Relaxed structures: TiAu

Biaxial strain was applied to TiAu in the (001) plane. Positive strain is tensile. The atoms and the rest of the lattice relaxed, so that the only stress is the imposed one.

TiAu (Pmma), spin-polarized, relaxed in rVV10 (VASP):
{"group": "Pmma", "cell": {"a": 4.667, "b": 3.024, "c": 4.961}, "sites": [["Au", "2f", 0.25, 0.5, 0.3173], ["Ti", "2e", 0.25, 0, 0.8133]]}

TiAu (Pmma), spin-polarized, relaxed in r2SCAN+rVV10 (our DFT code):
{"group": "Pmma", "cell": {"a": 4.589, "b": 2.944, "c": 4.926}, "sites": [["Au", "2f", 0.25, 0.5, 0.325], ["Ti", "2e", 0.25, 0, 0.8205]]}

TiAu (Pmma), spin-polarized, relaxed in MS-PBEl (VASP):
{"group": "Pmma", "cell": {"a": 4.6, "b": 2.954, "c": 4.92}, "sites": [["Au", "2f", 0.25, 0.5, 0.3238], ["Ti", "2e", 0.25, 0, 0.8165]]}

TiAu (Pmma), spin-polarized, relaxed in AM05 (SIESTA):
{"group": "Pmma", "cell": {"a": 4.612, "b": 2.887, "c": 4.894}, "sites": [["Au", "2f", 0.25, 0.5, 0.3175], ["Ti", "2e", 0.25, 0, 0.8122]]}

TiAu (Pmma), +0.5% biaxial strain in the (001) plane, spin-polarized, relaxed in r2SCAN (our DFT code):
{"group": "Pmma", "cell": {"a": 4.63, "b": 2.976, "c": 4.919}, "sites": [["Au", "2f", 0.25, 0.5, 0.324], ["Ti", "2e", 0.25, 0, 0.8194]]}

TiAu (Pmma), +0.5% biaxial strain in the (001) plane, spin-polarized, relaxed in PBEsol (our DFT code):
{"group": "Pmma", "cell": {"a": 4.625, "b": 2.88, "c": 4.904}, "sites": [["Au", "2f", 0.25, 0.5, 0.3204], ["Ti", "2e", 0.25, 0, 0.8145]]}

TiAu (Pmma), +0.5% biaxial strain in the (001) plane, spin-polarized, relaxed in rVV10 (VASP):
{"group": "Pmma", "cell": {"a": 4.69, "b": 3.04, "c": 4.936}, "sites": [["Au", "2f", 0.25, 0.5, 0.3163], ["Ti", "2e", 0.25, 0, 0.8121]]}

TiAu (Pmma), +0.5% biaxial strain in the (001) plane, spin-polarized, relaxed in r2SCAN+rVV10 (our DFT code):
{"group": "Pmma", "cell": {"a": 4.612, "b": 2.959, "c": 4.904}, "sites": [["Au", "2f", 0.25, 0.5, 0.3243], ["Ti", "2e", 0.25, 0, 0.8194]]}

TiAu (Pmma), +0.5% biaxial strain in the (001) plane, spin-polarized, relaxed in MS-PBEl (VASP):
{"group": "Pmma", "cell": {"a": 4.622, "b": 2.969, "c": 4.898}, "sites": [["Au", "2f", 0.25, 0.5, 0.3228], ["Ti", "2e", 0.25, 0, 0.8152]]}

TiAu (Pmma), +0.5% biaxial strain in the (001) plane, spin-polarized, relaxed in HSE06 (our DFT code):
{"group": "Pmma", "cell": {"a": 4.634, "b": 2.98, "c": 4.929}, "sites": [["Au", "2f", 0.25, 0.5, 0.3256], ["Ti", "2e", 0.25, 0, 0.8207]]}

TiAu (Pmma), +0.5% biaxial strain in the (001) plane, spin-polarized, relaxed in AM05 (SIESTA):
{"group": "Pmma", "cell": {"a": 4.634, "b": 2.902, "c": 4.872}, "sites": [["Au", "2f", 0.25, 0.5, 0.3162], ["Ti", "2e", 0.25, 0, 0.8107]]}

TiAu (Pmma), +1% biaxial strain in the (001) plane, spin-polarized, relaxed in r2SCAN (our DFT code):
{"group": "Pmma", "cell": {"a": 4.653, "b": 2.991, "c": 4.897}, "sites": [["Au", "2f", 0.25, 0.5, 0.3232], ["Ti", "2e", 0.25, 0, 0.8183]]}

TiAu (Pmma), +1% biaxial strain in the (001) plane, spin-polarized, relaxed in PBEsol (our DFT code):
{"group": "Pmma", "cell": {"a": 4.648, "b": 2.894, "c": 4.882}, "sites": [["Au", "2f", 0.25, 0.5, 0.3196], ["Ti", "2e", 0.25, 0, 0.8133]]}

TiAu (Pmma), +1% biaxial strain in the (001) plane, spin-polarized, relaxed in rVV10 (VASP):
{"group": "Pmma", "cell": {"a": 4.714, "b": 3.055, "c": 4.912}, "sites": [["Au", "2f", 0.25, 0.5, 0.3154], ["Ti", "2e", 0.25, 0, 0.8109]]}

TiAu (Pmma), +1% biaxial strain in the (001) plane, spin-polarized, relaxed in r2SCAN+rVV10 (our DFT code):
{"group": "Pmma", "cell": {"a": 4.635, "b": 2.973, "c": 4.882}, "sites": [["Au", "2f", 0.25, 0.5, 0.3235], ["Ti", "2e", 0.25, 0, 0.8184]]}

TiAu (Pmma), +1% biaxial strain in the (001) plane, spin-polarized, relaxed in MS-PBEl (VASP):
{"group": "Pmma", "cell": {"a": 4.645, "b": 2.983, "c": 4.879}, "sites": [["Au", "2f", 0.25, 0.5, 0.3221], ["Ti", "2e", 0.25, 0, 0.8145]]}

TiAu (Pmma), +1% biaxial strain in the (001) plane, spin-polarized, relaxed in HSE06 (our DFT code):
{"group": "Pmma", "cell": {"a": 4.657, "b": 2.994, "c": 4.907}, "sites": [["Au", "2f", 0.25, 0.5, 0.3248], ["Ti", "2e", 0.25, 0, 0.8194]]}

TiAu (Pmma), +1% biaxial strain in the (001) plane, spin-polarized, relaxed in AM05 (SIESTA):
{"group": "Pmma", "cell": {"a": 4.657, "b": 2.916, "c": 4.849}, "sites": [["Au", "2f", 0.25, 0.5, 0.3149], ["Ti", "2e", 0.25, 0, 0.8091]]}

TiAu (Pmma), +1.5% biaxial strain in the (001) plane, spin-polarized, relaxed in r2SCAN (our DFT code):
{"group": "Pmma", "cell": {"a": 4.676, "b": 3.006, "c": 4.875}, "sites": [["Au", "2f", 0.25, 0.5, 0.3224], ["Ti", "2e", 0.25, 0, 0.8172]]}

TiAu (Pmma), +1.5% biaxial strain in the (001) plane, spin-polarized, relaxed in PBEsol (our DFT code):
{"group": "Pmma", "cell": {"a": 4.671, "b": 2.909, "c": 4.861}, "sites": [["Au", "2f", 0.25, 0.5, 0.3189], ["Ti", "2e", 0.25, 0, 0.8122]]}

TiAu (Pmma), +1.5% biaxial strain in the (001) plane, spin-polarized, relaxed in rVV10 (VASP):
{"group": "Pmma", "cell": {"a": 4.737, "b": 3.07, "c": 4.889}, "sites": [["Au", "2f", 0.25, 0.5, 0.3144], ["Ti", "2e", 0.25, 0, 0.8097]]}

TiAu (Pmma), +1.5% biaxial strain in the (001) plane, spin-polarized, relaxed in r2SCAN+rVV10 (our DFT code):
{"group": "Pmma", "cell": {"a": 4.658, "b": 2.988, "c": 4.861}, "sites": [["Au", "2f", 0.25, 0.5, 0.3227], ["Ti", "2e", 0.25, 0, 0.8173]]}

TiAu (Pmma), +1.5% biaxial strain in the (001) plane, spin-polarized, relaxed in MS-PBEl (VASP):
{"group": "Pmma", "cell": {"a": 4.668, "b": 2.998, "c": 4.859}, "sites": [["Au", "2f", 0.25, 0.5, 0.3213], ["Ti", "2e", 0.25, 0, 0.8138]]}

TiAu (Pmma), +1.5% biaxial strain in the (001) plane, spin-polarized, relaxed in HSE06 (our DFT code):
{"group": "Pmma", "cell": {"a": 4.681, "b": 3.009, "c": 4.884}, "sites": [["Au", "2f", 0.25, 0.5, 0.3237], ["Ti", "2e", 0.25, 0, 0.8181]]}

TiAu (Pmma), +1.5% biaxial strain in the (001) plane, spin-polarized, relaxed in AM05 (SIESTA):
{"group": "Pmma", "cell": {"a": 4.681, "b": 2.931, "c": 4.825}, "sites": [["Au", "2f", 0.25, 0.5, 0.3135], ["Ti", "2e", 0.25, 0, 0.8075]]}

TiAu (Pmma), +1.5% biaxial strain in the (001) plane, other dimensions held, spin-polarized, relaxed in r2SCAN (our DFT code):
{"group": "Pmma", "cell": {"a": 4.676, "b": 3.006, "c": 4.941}, "sites": [["Au", "2f", 0.25, 0.5, 0.3236], ["Ti", "2e", 0.25, 0, 0.8186]]}

TiAu (Pmma), +1.5% biaxial strain in the (001) plane, other dimensions held, spin-polarized, relaxed in PBEsol (our DFT code):
{"group": "Pmma", "cell": {"a": 4.671, "b": 2.909, "c": 4.925}, "sites": [["Au", "2f", 0.25, 0.5, 0.3198], ["Ti", "2e", 0.25, 0, 0.8128]]}

TiAu (Pmma), +1.5% biaxial strain in the (001) plane, other dimensions held, spin-polarized, relaxed in rVV10 (VASP):
{"group": "Pmma", "cell": {"a": 4.737, "b": 3.07, "c": 4.961}, "sites": [["Au", "2f", 0.25, 0.5, 0.3156], ["Ti", "2e", 0.25, 0, 0.8108]]}

TiAu (Pmma), +1.5% biaxial strain in the (001) plane, other dimensions held, spin-polarized, relaxed in r2SCAN+rVV10 (our DFT code):
{"group": "Pmma", "cell": {"a": 4.658, "b": 2.988, "c": 4.926}, "sites": [["Au", "2f", 0.25, 0.5, 0.3239], ["Ti", "2e", 0.25, 0, 0.8186]]}

TiAu (Pmma), +1.5% biaxial strain in the (001) plane, other dimensions held, spin-polarized, relaxed in MS-PBEl (VASP):
{"group": "Pmma", "cell": {"a": 4.668, "b": 2.998, "c": 4.919}, "sites": [["Au", "2f", 0.25, 0.5, 0.3222], ["Ti", "2e", 0.25, 0, 0.8142]]}

TiAu (Pmma), +1.5% biaxial strain in the (001) plane, other dimensions held, spin-polarized, relaxed in HSE06 (our DFT code):
{"group": "Pmma", "cell": {"a": 4.681, "b": 3.009, "c": 4.95}, "sites": [["Au", "2f", 0.25, 0.5, 0.3249], ["Ti", "2e", 0.25, 0, 0.8192]]}

TiAu (Pmma), +1.5% biaxial strain in the (001) plane, other dimensions held, spin-polarized, relaxed in AM05 (SIESTA):
{"group": "Pmma", "cell": {"a": 4.681, "b": 2.931, "c": 4.893}, "sites": [["Au", "2f", 0.25, 0.5, 0.3157], ["Ti", "2e", 0.25, 0, 0.809]]}
